Relaxed structures: Ta4Pt5Zn

Films of Ta4Pt5Zn with (101) faces were cut to different thicknesses. Each has the bulk's composition, and bare surfaces. Indices refer to the conventional cell of the ordered crystal (P4/mmm). On the tetragonal axes of the simpler crystal in which Zn and Ta aren't told apart, (101) is of the type {501}. The in-plane lattice was held at the bulk's, and all atoms relaxed.

Ta4Pt5Zn (P4/mmm), relaxed in PBEsol:
{"group": "P4/mmm", "cell": {"a": 2.807, "c": 19.705}, "sites": [["Pt", "1c", 0.5, 0.5, 0], ["Pt", "2h", 0.5, 0.5, 0.2059], ["Pt", "2h", 0.5, 0.5, 0.4079], ["Ta", "2g", 0, 0, 0.1028], ["Ta", "2g", 0, 0, 0.3085], ["Zn", "1b", 0, 0, 0.5]]}

The (101) surface of Ta4Pt5Zn (P4/mmm), 5.6 Å film, relaxed in r2SCAN:
20
Lattice="19.9995 0 0 0 2.821 0 0 0 18.0466" pbc="T T F"
Ta 1.674 0 6.602
Pt 12.226 1.411 6.808
Ta 6.085 0 6.876
Pt 15.57 1.411 7.316
Pt 3.834 1.411 7.421
Zn 10.217 0 7.743
Pt 19.724 1.411 7.701
Pt 7.977 1.411 8.104
Ta 13.622 0 8.578
Ta 17.388 0 8.762
Ta 1.816 0 9.284
Ta 5.582 0 9.469
Pt 11.227 1.411 9.942
Zn 8.987 0 10.303
Pt 19.48 1.411 10.346
Pt 15.37 1.411 10.626
Pt 3.634 1.411 10.731
Ta 13.119 0 11.171
Pt 6.978 1.411 11.239
Ta 17.53 0 11.445

The (101) surface of Ta4Pt5Zn (P4/mmm), 5.6 Å film, relaxed in PBEsol:
20
Lattice="19.9041 0 0 0 2.8074 0 0 0 18.0466" pbc="T T F"
Ta 1.654 0 6.568
Ta 6.034 0 6.803
Pt 12.173 1.404 6.89
Pt 3.802 1.404 7.399
Pt 15.489 1.404 7.364
Pt 19.638 1.404 7.705
Zn 10.139 0 7.771
Pt 7.876 1.404 8.094
Ta 13.572 0 8.644
Ta 17.318 0 8.782
Ta 1.794 0 9.264
Ta 5.541 0 9.403
Pt 11.236 1.404 9.952
Zn 8.973 0 10.276
Pt 19.378 1.404 10.341
Pt 15.311 1.404 10.648
Pt 3.623 1.404 10.683
Ta 13.078 0 11.243
Pt 6.939 1.404 11.157
Ta 17.458 0 11.478

The (101) surface of Ta4Pt5Zn (P4/mmm), 8.3 Å film, relaxed in r2SCAN:
30
Lattice="19.9995 0 0 0 2.821 0 0 0 20.8259" pbc="T T F"
Ta 1.66 0 6.492
Pt 12.144 1.411 6.757
Ta 6.013 0 6.924
Pt 15.734 1.411 7.146
Pt 3.754 1.411 7.634
Pt 19.65 1.411 7.637
Zn 10.054 0 7.674
Pt 7.864 1.411 8.272
Ta 13.737 0 8.397
Ta 17.444 0 8.776
Ta 1.534 0 9.14
Ta 5.632 0 9.52
Pt 11.519 1.411 9.588
Pt 15.345 1.411 10.243
Zn 9.403 0 10.413
Pt 19.403 1.411 10.413
Pt 3.461 1.411 10.583
Pt 7.287 1.411 11.237
Ta 13.174 0 11.306
Ta 17.272 0 11.686
Ta 1.362 0 12.05
Ta 5.069 0 12.429
Pt 10.942 1.411 12.554
Zn 8.752 0 13.152
Pt 15.052 1.411 13.192
Pt 19.156 1.411 13.189
Pt 3.072 1.411 13.68
Ta 12.793 0 13.902
Pt 6.662 1.411 14.069
Ta 17.146 0 14.334

The (101) surface of Ta4Pt5Zn (P4/mmm), 8.3 Å film, relaxed in PBEsol:
30
Lattice="19.9041 0 0 0 2.8074 0 0 0 20.8259" pbc="T T F"
Ta 1.682 0 6.523
Pt 12.037 1.404 6.768
Ta 5.979 0 6.971
Pt 15.649 1.404 7.189
Zn 9.963 0 7.677
Pt 3.739 1.404 7.724
Pt 19.583 1.404 7.655
Pt 7.799 1.404 8.346
Ta 13.633 0 8.391
Ta 17.385 0 8.776
Ta 1.534 0 9.168
Ta 5.593 0 9.566
Pt 11.454 1.404 9.566
Pt 15.286 1.404 10.182
Zn 9.358 0 10.413
Pt 19.31 1.404 10.413
Pt 3.431 1.404 10.644
Ta 13.123 0 11.26
Pt 7.262 1.404 11.26
Ta 17.183 0 11.658
Ta 1.331 0 12.049
Ta 5.083 0 12.435
Pt 10.917 1.404 12.48
Zn 8.753 0 13.149
Pt 14.977 1.404 13.102
Pt 19.037 1.404 13.171
Pt 3.067 1.404 13.637
Ta 12.738 0 13.855
Pt 6.68 1.404 14.058
Ta 17.034 0 14.303

The (101) surface of Ta4Pt5Zn (P4/mmm), 11.1 Å film, relaxed in r2SCAN:
40
Lattice="19.9995 0 0 0 2.821 0 0 0 23.6052" pbc="T T F"
Ta 1.785 0 6.533
Pt 12.125 1.411 6.74
Pt 15.9 1.411 6.825
Ta 6.038 0 7.06
Zn 9.995 0 7.616
Pt 19.721 1.411 7.609
Pt 3.798 1.411 7.854
Ta 13.979 0 8.096
Pt 7.885 1.411 8.459
Ta 17.438 0 8.597
Ta 1.54 0 9.169
Pt 11.617 1.411 9.41
Ta 5.68 0 9.665
Pt 15.348 1.411 10.099
Zn 9.471 0 10.35
Pt 19.257 1.411 10.391
Pt 3.438 1.411 10.737
Ta 13.17 0 11.159
Pt 7.441 1.411 11.419
Ta 17.21 0 11.662
Ta 1.198 0 11.944
Pt 10.967 1.411 12.186
Ta 5.238 0 12.446
Pt 14.97 1.411 12.868
Pt 19.151 1.411 13.214
Zn 8.938 0 13.255
Pt 3.06 1.411 13.507
Ta 12.728 0 13.94
Pt 6.792 1.411 14.195
Ta 16.868 0 14.436
Ta 0.97 0 15.008
Pt 10.523 1.411 15.146
Ta 4.429 0 15.509
Pt 14.61 1.411 15.751
Zn 8.413 0 15.989
Pt 18.686 1.411 15.996
Ta 12.37 0 16.545
Pt 2.508 1.411 16.78
Pt 6.283 1.411 16.865
Ta 16.624 0 17.072

The (101) surface of Ta4Pt5Zn (P4/mmm), 11.1 Å film, relaxed in PBEsol:
40
Lattice="19.9041 0 0 0 2.8074 0 0 0 23.6052" pbc="T T F"
Ta 1.782 0 6.561
Pt 12.056 1.404 6.762
Pt 15.812 1.404 6.87
Ta 5.997 0 7.085
Zn 9.935 0 7.63
Pt 19.629 1.404 7.632
Pt 3.773 1.404 7.898
Ta 13.895 0 8.124
Pt 7.828 1.404 8.491
Ta 17.356 0 8.623
Ta 1.528 0 9.192
Pt 11.561 1.404 9.415
Ta 5.649 0 9.69
Pt 15.276 1.404 10.107
Zn 9.422 0 10.351
Pt 19.171 1.404 10.4
Pt 3.417 1.404 10.749
Ta 13.108 0 11.158
Pt 7.401 1.404 11.428
Ta 17.127 0 11.654
Ta 1.193 0 11.951
Pt 10.919 1.404 12.177
Ta 5.212 0 12.448
Pt 14.903 1.404 12.856
Pt 19.053 1.404 13.206
Zn 8.898 0 13.254
Pt 3.044 1.404 13.498
Ta 12.672 0 13.915
Pt 6.759 1.404 14.19
Ta 16.792 0 14.413
Ta 0.965 0 14.982
Pt 10.492 1.404 15.115
Ta 4.426 0 15.481
Pt 14.547 1.404 15.707
Zn 8.385 0 15.975
Pt 18.596 1.404 15.973
Ta 12.323 0 16.52
Pt 2.508 1.404 16.735
Pt 6.265 1.404 16.843
Ta 16.539 0 17.044
